Relaxed structures: SrLa4Te5

Films of SrLa4Te5 with (100) faces were cut to different thicknesses. Each has the bulk's composition, and bare surfaces. Indices refer to the conventional cell of the ordered crystal (I4/mmm). On the cubic axes of the simpler crystal in which Sr and La aren't told apart, (100) is of the type {110}. The in-plane lattice was held at the bulk's, and all atoms relaxed.

The (100) surface of SrLa4Te5 (I4/mmm), 4.5 Å film, relaxed in r2SCAN:
20
Lattice="32.7248 0 0 0 4.6067 0 0 0 15.2672" pbc="T T F"
Te 13.003 2.303 6.066
Te 19.722 2.303 6.066
Te 6.527 2.303 6.272
Te 26.198 2.303 6.272
Sr 16.362 2.303 6.493
Te 0 2.303 6.618
La 9.765 2.303 6.91
La 22.959 2.303 6.91
La 3.36 2.303 7.112
La 29.365 2.303 7.112
La 13.002 0 8.155
La 19.723 0 8.155
La 6.597 0 8.357
La 26.128 0 8.357
Te 16.362 0 8.649
Sr 0 0 8.774
Te 9.836 0 8.995
Te 22.889 0 8.995
Te 3.359 0 9.201
Te 29.366 0 9.201

The (100) surface of SrLa4Te5 (I4/mmm), 4.5 Å film, relaxed in PBEsol:
20
Lattice="32.1771 0 0 0 4.5344 0 0 0 15.2672" pbc="T T F"
Te 12.769 2.267 6.087
Te 19.408 2.267 6.087
Te 6.398 2.267 6.282
Te 25.779 2.267 6.282
Sr 16.089 2.267 6.5
Te 0 2.267 6.616
La 9.583 2.267 6.892
La 22.594 2.267 6.892
La 3.282 2.267 7.089
La 28.895 2.267 7.089
La 12.806 0 8.178
La 19.371 0 8.178
La 6.505 0 8.375
La 25.672 0 8.375
Te 16.089 0 8.652
Sr 0 0 8.767
Te 9.69 0 8.985
Te 22.487 0 8.985
Te 3.319 0 9.18
Te 28.858 0 9.18

The (100) surface of SrLa4Te5 (I4/mmm), 6.8 Å film, relaxed in r2SCAN:
30
Lattice="32.7248 0 0 0 4.6067 0 0 0 17.5345" pbc="T T F"
Te 0 2.303 6.334
Te 6.486 2.303 6.401
Te 13.053 2.303 6.419
Te 19.672 2.303 6.419
Te 26.239 2.303 6.401
Sr 16.362 2.303 6.548
La 3.248 2.303 6.708
La 9.75 2.303 6.748
La 22.975 2.303 6.748
La 29.477 2.303 6.708
Sr 0 0 8.767
Te 3.28 0 8.767
La 6.556 0 8.767
Te 9.756 0 8.767
La 12.942 0 8.767
Te 16.362 0 8.767
La 19.782 0 8.767
Te 22.969 0 8.767
La 26.168 0 8.767
Te 29.445 0 8.767
La 3.248 2.303 10.826
La 9.75 2.303 10.786
La 22.975 2.303 10.786
La 29.477 2.303 10.826
Sr 16.362 2.303 10.986
Te 6.486 2.303 11.133
Te 13.053 2.303 11.116
Te 19.672 2.303 11.116
Te 26.239 2.303 11.133
Te 0 2.303 11.2

The (100) surface of SrLa4Te5 (I4/mmm), 6.8 Å film, relaxed in PBEsol:
30
Lattice="32.1771 0 0 0 4.5344 0 0 0 17.5345" pbc="T T F"
Te 0 2.267 6.356
Te 6.383 2.267 6.425
Te 12.816 2.267 6.442
Te 19.361 2.267 6.442
Te 25.794 2.267 6.425
Sr 16.089 2.267 6.569
La 3.196 2.267 6.72
La 28.981 2.267 6.72
La 9.587 2.267 6.757
La 22.59 2.267 6.757
Sr 0 0 8.767
Te 3.217 0 8.767
La 6.432 0 8.767
Te 9.596 0 8.767
La 12.748 0 8.767
Te 16.089 0 8.767
La 19.429 0 8.767
Te 22.581 0 8.767
La 25.745 0 8.767
Te 28.96 0 8.767
La 3.196 2.267 10.814
La 9.587 2.267 10.778
La 22.59 2.267 10.778
La 28.981 2.267 10.814
Sr 16.089 2.267 10.965
Te 6.383 2.267 11.109
Te 12.816 2.267 11.092
Te 19.361 2.267 11.092
Te 25.794 2.267 11.109
Te 0 2.267 11.178

The (100) surface of SrLa4Te5 (I4/mmm), 9.1 Å film, relaxed in r2SCAN:
40
Lattice="32.7248 0 0 0 4.6067 0 0 0 19.8017" pbc="T T F"
Te 0 2.303 6.32
Te 6.498 2.303 6.349
Te 13.01 2.303 6.304
Te 19.715 2.303 6.304
Te 26.227 2.303 6.349
Sr 16.362 2.303 6.546
La 3.26 2.303 6.777
La 9.745 2.303 6.76
La 22.98 2.303 6.76
La 29.465 2.303 6.777
Sr 0 0 8.654
La 6.543 0 8.709
La 13.011 0 8.655
Te 16.362 0 8.706
La 19.713 0 8.655
La 26.182 0 8.709
Te 9.787 0 8.835
Te 22.938 0 8.835
Te 3.267 0 8.889
Te 29.458 0 8.889
Te 13.095 2.303 10.913
Te 19.63 2.303 10.913
Te 6.576 2.303 10.967
Te 26.149 2.303 10.967
Te 0 2.303 11.096
La 3.351 2.303 11.147
La 9.82 2.303 11.093
Sr 16.362 2.303 11.148
La 22.905 2.303 11.093
La 29.374 2.303 11.147
La 6.617 0 13.042
La 13.103 0 13.024
La 19.622 0 13.024
La 26.107 0 13.042
Sr 0 0 13.255
Te 3.353 0 13.498
Te 9.864 0 13.453
Te 16.362 0 13.482
Te 22.861 0 13.453
Te 29.372 0 13.498

The (100) surface of SrLa4Te5 (I4/mmm), 9.1 Å film, relaxed in PBEsol:
40
Lattice="32.1771 0 0 0 4.5344 0 0 0 19.8017" pbc="T T F"
Te 12.776 2.267 6.343
Te 19.402 2.267 6.343
Te 0 2.267 6.363
Te 6.388 2.267 6.38
Te 25.789 2.267 6.38
Sr 16.089 2.267 6.582
La 3.204 2.267 6.823
La 9.578 2.267 6.814
La 22.6 2.267 6.814
La 28.973 2.267 6.823
Sr 0 0 8.686
La 6.429 0 8.707
La 12.799 0 8.668
Te 16.089 0 8.724
La 19.378 0 8.668
La 25.748 0 8.707
Te 3.212 0 8.911
Te 9.621 0 8.867
Te 22.556 0 8.867
Te 28.965 0 8.911
Te 6.467 2.267 10.934
Te 12.876 2.267 10.891
Te 19.301 2.267 10.891
Te 25.71 2.267 10.934
Te 0 2.267 11.077
La 3.289 2.267 11.133
La 9.659 2.267 11.095
Sr 16.089 2.267 11.115
La 22.518 2.267 11.095
La 28.888 2.267 11.133
La 6.511 0 12.988
La 12.884 0 12.978
La 19.293 0 12.978
La 25.666 0 12.988
Sr 0 0 13.219
Te 9.7 0 13.421
Te 16.089 0 13.439
Te 22.477 0 13.421
Te 3.313 0 13.458
Te 28.864 0 13.458
